Relaxed structures: Sb2Te3

Biaxial strain was applied to Sb2Te3 in the (0001) plane. Positive strain is tensile. The atoms and the rest of the lattice relaxed, so that the only stress is the imposed one.

Sb2Te3 (R-3m), -0.5% biaxial strain in the (0001) plane, relaxed in PBE+D3(BJ) (VASP):
{"group": "R-3m", "cell": {"a": 4.251, "c": 30.025}, "sites": [["Sb", "6c", 0, 0, 0.3988], ["Te", "3a", 0, 0, 0], ["Te", "6c", 0, 0, 0.2104]]}

Sb2Te3 (R-3m), -1.5% biaxial strain in the (0001) plane, other dimensions held, relaxed in PBE+D3(BJ) (VASP):
{"group": "R-3m", "cell": {"a": 4.208, "c": 29.868}, "sites": [["Sb", "6c", 0, 0, 0.3992], ["Te", "3a", 0, 0, 0], ["Te", "6c", 0, 0, 0.2094]]}
